Relaxed structures: ZrRh2Cu

In ZrRh2Cu, one Cu atom in 8 was replaced by Zn or Pt. All runs used one cell of 32 atoms, in which the atoms and the lattice relaxed.

ZrRh2Cu (P4/mmm), relaxed in r2SCAN+D3(BJ):
{"group": "P4/mmm", "cell": {"a": 3.988, "c": 3.652}, "sites": [["Cu", "1c", 0.5, 0.5, 0], ["Rh", "2e", 0, 0.5, 0.5], ["Zr", "1a", 0, 0, 0]]}

ZrRh2Cu (P4/mmm), relaxed in HSE06:
{"group": "P4/mmm", "cell": {"a": 4.026, "c": 3.626}, "sites": [["Cu", "1c", 0.5, 0.5, 0], ["Rh", "2e", 0, 0.5, 0.5], ["Zr", "1a", 0, 0, 0]]}

ZrRh2Cu (P4/mmm), relaxed in HISS:
{"group": "P4/mmm", "cell": {"a": 4.028, "c": 3.6}, "sites": [["Cu", "1c", 0.5, 0.5, 0], ["Rh", "2e", 0, 0.5, 0.5], ["Zr", "1a", 0, 0, 0]]}

Zn substituting for Cu in ZrRh2Cu (P4/mmm), 1 in 8, relaxed in r2SCAN:
{"group": "I4/mmm", "cell": {"a": 8.074, "c": 14.536}, "sites": [["Cu", "2a", 0, 0, 0], ["Cu", "4c", 0, 0.5, 0], ["Cu", "4d", 0, 0.5, 0.25], ["Cu", "4e", 0, 0, 0.2516], ["Rh", "16n", 0, 0.2494, 0.1259], ["Rh", "16n", 0, 0.2513, 0.3762], ["Zn", "2b", 0, 0, 0.5], ["Zr", "8f", 0.25, 0.25, 0.25], ["Zr", "8h", 0.2457, 0.2457, 0]]}

Zn substituting for Cu in ZrRh2Cu (P4/mmm), 1 in 8, relaxed in PBEsol:
{"group": "I4/mmm", "cell": {"a": 7.999, "c": 14.539}, "sites": [["Cu", "2a", 0, 0, 0], ["Cu", "4c", 0, 0.5, 0], ["Cu", "4d", 0, 0.5, 0.25], ["Cu", "4e", 0, 0, 0.2514], ["Rh", "16n", 0, 0.2495, 0.1258], ["Rh", "16n", 0, 0.2512, 0.3761], ["Zn", "2b", 0, 0, 0.5], ["Zr", "8f", 0.25, 0.25, 0.25], ["Zr", "8h", 0.2459, 0.2459, 0]]}

Zn substituting for Cu in ZrRh2Cu (P4/mmm), 1 in 8, relaxed in r2SCAN+D3(BJ):
{"group": "I4/mmm", "cell": {"a": 8.027, "c": 14.473}, "sites": [["Cu", "2a", 0, 0, 0], ["Cu", "4c", 0, 0.5, 0], ["Cu", "4d", 0, 0.5, 0.25], ["Cu", "4e", 0, 0, 0.2516], ["Rh", "16n", 0, 0.2494, 0.1259], ["Rh", "16n", 0, 0.2513, 0.3762], ["Zn", "2b", 0, 0, 0.5], ["Zr", "8f", 0.25, 0.25, 0.25], ["Zr", "8h", 0.2457, 0.2457, 0]]}

Zn substituting for Cu in ZrRh2Cu (P4/mmm), 1 in 8, relaxed in HSE06:
{"group": "I4/mmm", "cell": {"a": 8.105, "c": 14.363}, "sites": [["Cu", "2a", 0, 0, 0], ["Cu", "4c", 0, 0.5, 0], ["Cu", "4d", 0, 0.5, 0.25], ["Cu", "4e", 0, 0, 0.252], ["Rh", "16n", 0, 0.2491, 0.1261], ["Rh", "16n", 0, 0.2514, 0.3767], ["Zn", "2b", 0, 0, 0.5], ["Zr", "8f", 0.25, 0.25, 0.25], ["Zr", "8h", 0.2449, 0.2449, 0]]}

Zn substituting for Cu in ZrRh2Cu (P4/mmm), 1 in 8, relaxed in HISS:
{"group": "I4/mmm", "cell": {"a": 8.113, "c": 14.25}, "sites": [["Cu", "2b", 0, 0, 0.5], ["Cu", "4c", 0, 0.5, 0], ["Cu", "4d", 0, 0.5, 0.25], ["Cu", "4e", 0, 0, 0.2478], ["Rh", "16n", 0, 0.249, 0.3738], ["Rh", "16n", 0, 0.2513, 0.123], ["Zn", "2a", 0, 0, 0], ["Zr", "8f", 0.25, 0.25, 0.25], ["Zr", "8h", 0.2446, 0.2446, 0.5]]}

Pt substituting for Cu in ZrRh2Cu (P4/mmm), 1 in 8, relaxed in r2SCAN:
{"group": "I4/mmm", "cell": {"a": 8.014, "c": 14.808}, "sites": [["Cu", "2a", 0, 0, 0], ["Cu", "4c", 0, 0.5, 0], ["Cu", "4d", 0, 0.5, 0.25], ["Cu", "4e", 0, 0, 0.249], ["Pt", "2b", 0, 0, 0.5], ["Rh", "16n", 0, 0.2503, 0.1249], ["Rh", "16n", 0, 0.2529, 0.3732], ["Zr", "8f", 0.25, 0.25, 0.25], ["Zr", "8h", 0.2499, 0.2499, 0]]}

Pt substituting for Cu in ZrRh2Cu (P4/mmm), 1 in 8, relaxed in PBEsol:
{"group": "I4/mmm", "cell": {"a": 7.946, "c": 14.782}, "sites": [["Cu", "2a", 0, 0, 0], ["Cu", "4c", 0, 0.5, 0], ["Cu", "4d", 0, 0.5, 0.25], ["Cu", "4e", 0, 0, 0.2493], ["Pt", "2b", 0, 0, 0.5], ["Rh", "16n", 0, 0.2502, 0.125], ["Rh", "16n", 0, 0.2529, 0.3734], ["Zr", "8f", 0.25, 0.25, 0.25], ["Zr", "8h", 0.2497, 0.2497, 0]]}

Pt substituting for Cu in ZrRh2Cu (P4/mmm), 1 in 8, relaxed in r2SCAN+D3(BJ):
{"group": "I4/mmm", "cell": {"a": 7.969, "c": 14.741}, "sites": [["Cu", "2a", 0, 0, 0], ["Cu", "4c", 0, 0.5, 0], ["Cu", "4d", 0, 0.5, 0.25], ["Cu", "4e", 0, 0, 0.2492], ["Pt", "2b", 0, 0, 0.5], ["Rh", "16n", 0, 0.2503, 0.1249], ["Rh", "16n", 0, 0.253, 0.3732], ["Zr", "8f", 0.25, 0.25, 0.25], ["Zr", "8h", 0.2497, 0.2497, 0]]}

Pt substituting for Cu in ZrRh2Cu (P4/mmm), 1 in 8, relaxed in HSE06:
{"group": "I4/mmm", "cell": {"a": 8.026, "c": 14.679}, "sites": [["Cu", "2a", 0, 0, 0], ["Cu", "4c", 0, 0.5, 0], ["Cu", "4d", 0, 0.5, 0.25], ["Cu", "4e", 0, 0, 0.2484], ["Pt", "2b", 0, 0, 0.5], ["Rh", "16n", 0, 0.2509, 0.1245], ["Rh", "16n", 0, 0.2518, 0.373], ["Zr", "8f", 0.25, 0.25, 0.25], ["Zr", "8h", 0.2495, 0.2495, 0.5]]}

Pt substituting for Cu in ZrRh2Cu (P4/mmm), 1 in 8, relaxed in HISS:
{"group": "I4/mmm", "cell": {"a": 8.025, "c": 14.596}, "sites": [["Cu", "2a", 0, 0, 0], ["Cu", "4c", 0, 0.5, 0], ["Cu", "4d", 0, 0.5, 0.25], ["Cu", "4e", 0, 0, 0.2481], ["Pt", "2b", 0, 0, 0.5], ["Rh", "16n", 0, 0.2512, 0.1244], ["Rh", "16n", 0, 0.2515, 0.3728], ["Zr", "8f", 0.25, 0.25, 0.25], ["Zr", "8h", 0.2494, 0.2494, 0.5]]}
